Relaxed structures: BeZn3S4

In BeZn3S4, one Zn atom in 15 (site 1 of 2) was replaced by B or Hg. All runs used one cell of 40 atoms, in which the atoms and the lattice relaxed.

BeZn3S4 (I-42m), relaxed in r2SCAN+SOC:
{"group": "I-42m", "cell": {"a": 5.262, "c": 10.484}, "sites": [["Be", "2b", 0, 0, 0.5], ["S", "8i", 0.2329, 0.2329, 0.382], ["Zn", "2a", 0, 0, 0], ["Zn", "4d", 0, 0.5, 0.25]]}

BeZn3S4 (I-42m), relaxed in r2SCANh+SOC:
{"group": "I-42m", "cell": {"a": 5.262, "c": 10.483}, "sites": [["Be", "2b", 0, 0, 0.5], ["S", "8i", 0.2327, 0.2327, 0.3821], ["Zn", "2a", 0, 0, 0], ["Zn", "4d", 0, 0.5, 0.25]]}

B substituting for Zn (site 1 of 2) in BeZn3S4 (I-42m), 1 in 15, relaxed in r2SCAN:
{"group": "I-4", "cell": {"a": 11.623, "c": 10.525}, "sites": [["B", "2a", 0, 0, 0], ["Be", "2b", 0, 0, 0.5], ["Be", "8g", 0.1003, 0.2928, 0.0038], ["S", "8g", 0.0391, 0.6537, 0.1171], ["S", "8g", 0.046, 0.1405, 0.3831], ["S", "8g", 0.0461, 0.1386, 0.8958], ["S", "8g", 0.0681, 0.6458, 0.6203], ["S", "8g", 0.2434, 0.2533, 0.1198], ["Zn", "2c", 0, 0.5, 0.25], ["Zn", "2d", 0, 0.5, 0.75], ["Zn", "8g", 0.0951, 0.3021, 0.5024], ["Zn", "8g", 0.0983, 0.8025, 0.2466], ["Zn", "8g", 0.0996, 0.8033, 0.7522]]}

B substituting for Zn (site 1 of 2) in BeZn3S4 (I-42m), 1 in 15, relaxed in PBEsol:
{"group": "I-4", "cell": {"a": 11.523, "c": 10.48}, "sites": [["B", "2a", 0, 0, 0], ["Be", "2b", 0, 0, 0.5], ["Be", "8g", 0.1013, 0.2923, 0.004], ["S", "8g", 0.0383, 0.6536, 0.1168], ["S", "8g", 0.0457, 0.1408, 0.3834], ["S", "8g", 0.0457, 0.1374, 0.897], ["S", "8g", 0.0692, 0.6458, 0.6206], ["S", "8g", 0.2444, 0.2533, 0.12], ["Zn", "2c", 0, 0.5, 0.25], ["Zn", "2d", 0, 0.5, 0.75], ["Zn", "8g", 0.0943, 0.303, 0.5022], ["Zn", "8g", 0.0983, 0.8022, 0.2462], ["Zn", "8g", 0.0997, 0.8039, 0.7522]]}

B substituting for Zn (site 1 of 2) in BeZn3S4 (I-42m), 1 in 15, relaxed in r2SCAN+SOC:
{"group": "I-4", "cell": {"a": 11.625, "c": 10.523}, "sites": [["B", "2a", 0, 0, 0], ["Be", "2b", 0, 0, 0.5], ["Be", "8g", 0.1002, 0.2928, 0.0037], ["S", "8g", 0.0392, 0.6537, 0.1171], ["S", "8g", 0.046, 0.1405, 0.3831], ["S", "8g", 0.0461, 0.1388, 0.8957], ["S", "8g", 0.0681, 0.6458, 0.6202], ["S", "8g", 0.2433, 0.2533, 0.1199], ["Zn", "2c", 0, 0.5, 0.25], ["Zn", "2d", 0, 0.5, 0.75], ["Zn", "8g", 0.0951, 0.3021, 0.5024], ["Zn", "8g", 0.0984, 0.8025, 0.2466], ["Zn", "8g", 0.0996, 0.8034, 0.7521]]}

B substituting for Zn (site 1 of 2) in BeZn3S4 (I-42m), 1 in 15, relaxed in HSE06:
{"group": "I-4", "cell": {"a": 11.676, "c": 10.563}, "sites": [["B", "2a", 0, 0, 0], ["Be", "2b", 0, 0, 0.5], ["Be", "8g", 0.1004, 0.2927, 0.0043], ["S", "8g", 0.0382, 0.654, 0.1165], ["S", "8g", 0.0455, 0.1398, 0.3839], ["S", "8g", 0.0457, 0.1373, 0.8976], ["S", "8g", 0.0696, 0.6453, 0.6199], ["S", "8g", 0.2426, 0.2535, 0.1195], ["Zn", "2c", 0, 0.5, 0.25], ["Zn", "2d", 0, 0.5, 0.75], ["Zn", "8g", 0.0948, 0.3024, 0.5027], ["Zn", "8g", 0.098, 0.8023, 0.2466], ["Zn", "8g", 0.1, 0.8037, 0.7519]]}

Hg substituting for Zn (site 1 of 2) in BeZn3S4 (I-42m), 1 in 15, relaxed in r2SCAN:
{"group": "I-4", "cell": {"a": 11.839, "c": 10.497}, "sites": [["Be", "2b", 0, 0, 0.5], ["Be", "8g", 0.0994, 0.3036, 0.9996], ["Hg", "2a", 0, 0, 0], ["S", "8g", 0.0404, 0.6537, 0.1189], ["S", "8g", 0.0468, 0.1394, 0.3818], ["S", "8g", 0.057, 0.6462, 0.616], ["S", "8g", 0.0571, 0.172, 0.8727], ["S", "8g", 0.2375, 0.2528, 0.1164], ["Zn", "2c", 0, 0.5, 0.25], ["Zn", "2d", 0, 0.5, 0.75], ["Zn", "8g", 0.1007, 0.7981, 0.2529], ["Zn", "8g", 0.1012, 0.798, 0.7475], ["Zn", "8g", 0.1022, 0.2992, 0.4991]]}

Hg substituting for Zn (site 1 of 2) in BeZn3S4 (I-42m), 1 in 15, relaxed in PBEsol:
{"group": "I-4", "cell": {"a": 11.759, "c": 10.436}, "sites": [["Be", "2b", 0, 0, 0.5], ["Be", "8g", 0.0993, 0.3035, 0.9998], ["Hg", "2a", 0, 0, 0], ["S", "8g", 0.0403, 0.6537, 0.1187], ["S", "8g", 0.0467, 0.1393, 0.382], ["S", "8g", 0.057, 0.1719, 0.873], ["S", "8g", 0.0572, 0.6462, 0.6159], ["S", "8g", 0.2374, 0.2528, 0.1163], ["Zn", "2c", 0, 0.5, 0.25], ["Zn", "2d", 0, 0.5, 0.75], ["Zn", "8g", 0.1007, 0.7981, 0.2529], ["Zn", "8g", 0.1013, 0.7981, 0.7475], ["Zn", "8g", 0.1021, 0.2992, 0.4992]]}

Hg substituting for Zn (site 1 of 2) in BeZn3S4 (I-42m), 1 in 15, relaxed in r2SCAN+SOC:
{"group": "I-4", "cell": {"a": 11.835, "c": 10.496}, "sites": [["Be", "2b", 0, 0, 0.5], ["Be", "8g", 0.0995, 0.3035, 0.9996], ["Hg", "2a", 0, 0, 0], ["S", "8g", 0.0404, 0.6537, 0.1188], ["S", "8g", 0.0468, 0.1394, 0.3818], ["S", "8g", 0.057, 0.1716, 0.8731], ["S", "8g", 0.0571, 0.6462, 0.6161], ["S", "8g", 0.2376, 0.2528, 0.1165], ["Zn", "2c", 0, 0.5, 0.25], ["Zn", "2d", 0, 0.5, 0.75], ["Zn", "8g", 0.1007, 0.7982, 0.2528], ["Zn", "8g", 0.1012, 0.7981, 0.7476], ["Zn", "8g", 0.1021, 0.2993, 0.4991]]}

Hg substituting for Zn (site 1 of 2) in BeZn3S4 (I-42m), 1 in 15, relaxed in HSE06:
{"group": "I-4", "cell": {"a": 11.885, "c": 10.536}, "sites": [["Be", "2b", 0, 0, 0.5], ["Be", "8g", 0.0995, 0.3033, 0.9996], ["Hg", "2a", 0, 0, 0], ["S", "8g", 0.0395, 0.6539, 0.1182], ["S", "8g", 0.0465, 0.1387, 0.3824], ["S", "8g", 0.057, 0.1717, 0.8742], ["S", "8g", 0.0581, 0.646, 0.6156], ["S", "8g", 0.237, 0.2531, 0.116], ["Zn", "2c", 0, 0.5, 0.25], ["Zn", "2d", 0, 0.5, 0.75], ["Zn", "8g", 0.1006, 0.7983, 0.2527], ["Zn", "8g", 0.1011, 0.7982, 0.7477], ["Zn", "8g", 0.102, 0.2993, 0.4992]]}

Hg substituting for Zn (site 1 of 2) in BeZn3S4 (I-42m), 1 in 15, relaxed in r2SCANh+SOC:
{"group": "I-4", "cell": {"a": 11.833, "c": 10.495}, "sites": [["Be", "2b", 0, 0, 0.5], ["Be", "8g", 0.0995, 0.3034, 0.9996], ["Hg", "2a", 0, 0, 0], ["S", "8g", 0.0403, 0.6537, 0.1187], ["S", "8g", 0.0467, 0.1394, 0.3819], ["S", "8g", 0.0569, 0.1713, 0.8735], ["S", "8g", 0.0573, 0.6462, 0.6161], ["S", "8g", 0.2376, 0.2528, 0.1165], ["Zn", "2c", 0, 0.5, 0.25], ["Zn", "2d", 0, 0.5, 0.75], ["Zn", "8g", 0.1007, 0.7982, 0.2527], ["Zn", "8g", 0.1012, 0.7982, 0.7476], ["Zn", "8g", 0.102, 0.2993, 0.4992]]}
